Relaxed structures: BeHgGe2As4

The Be and Ge atoms of BeHgGe2As4 were arranged in different patterns on the sites that they share. All patterns used one cell of 16 atoms with 6 of these sites, and the atoms and the lattice relaxed.

BeHgGe2As4 (Fmm2), relaxed in r2SCAN (VASP):
{"group": "Fmm2", "cell": {"a": 7.986, "b": 7.994, "c": 11.217}, "sites": [["As", "8c", 0, 0.2241, 0.1209], ["As", "8d", 0.2241, 0, 0.879], ["Be", "4a", 0, 0, 0.0001], ["Ge", "8b", 0.25, 0.25, 0.25], ["Hg", "4a", 0, 0, 0.5001]]}

BeHgGe2As4 (Fmm2), relaxed in PBEsol (GPAW):
{"group": "Fmm2", "cell": {"a": 7.988, "b": 7.994, "c": 11.153}, "sites": [["As", "8c", 0, 0.2238, 0.1197], ["As", "8d", 0.2236, 0, 0.8802], ["Be", "4a", 0, 0, 0.0002], ["Ge", "8b", 0.25, 0.25, 0.25], ["Hg", "4a", 0, 0, 0.5]]}

BeHgGe2As4 (Ama2), relaxed in PBEsol (GPAW):
{"group": "Ama2", "cell": {"a": 8.017, "b": 7.998, "c": 11.136}, "sites": [["As", "4b", 0.25, 0.0018, 0.6315], ["As", "4b", 0.25, 0.4797, 0.5966], ["As", "8c", 0.0112, 0.2346, 0.8844], ["Be", "4a", 0, 0, 0.0059], ["Ge", "4a", 0, 0, 0.4971], ["Ge", "4b", 0.25, 0.2645, 0.7486], ["Hg", "4b", 0.25, 0.2139, 0.2513]]}

BeHgGe2As4 (Aem2), relaxed in PBEsol (GPAW):
{"group": "Aem2", "cell": {"a": 8.006, "b": 8.035, "c": 11.141}, "sites": [["As", "4c", 0.003, 0.25, 0.8744], ["As", "4c", 0.4799, 0.25, 0.8982], ["As", "8d", 0.2688, 0.012, 0.6146], ["Be", "4b", 0.5, 0, 0.4891], ["Ge", "4a", 0, 0, 0.0078], ["Ge", "4c", 0.2582, 0.25, 0.7513], ["Hg", "4c", 0.2744, 0.25, 0.2499]]}

BeHgGe2As4 (P1), relaxed in PBEsol (GPAW):
16
Lattice="-2.8281 2.8229 -5.6062 2.8136 -2.8158 -5.5953 -5.6537 -5.6507 -0.0038" pbc="T T T"
As -4.108 -4.261 -7.127
As -1.424 -1.411 -6.985
Hg -5.605 -0.174 -5.823
Be -8.429 -2.86 -5.623
Ge -2.89 -2.806 -5.592
Hg -5.654 -5.474 -5.404
As -4.084 -7.203 -4.293
As -1.441 -4.254 -4.224
As -7.199 -3.923 -4.114
As -4.289 -1.544 -4.052
Ge -2.766 0.012 -2.873
Be -5.642 -2.909 -2.79
Ge -0.011 -2.762 -2.824
Ge -2.909 -5.653 -2.736
As -4.538 -4.357 -1.452
As -1.277 -1.249 -1.345
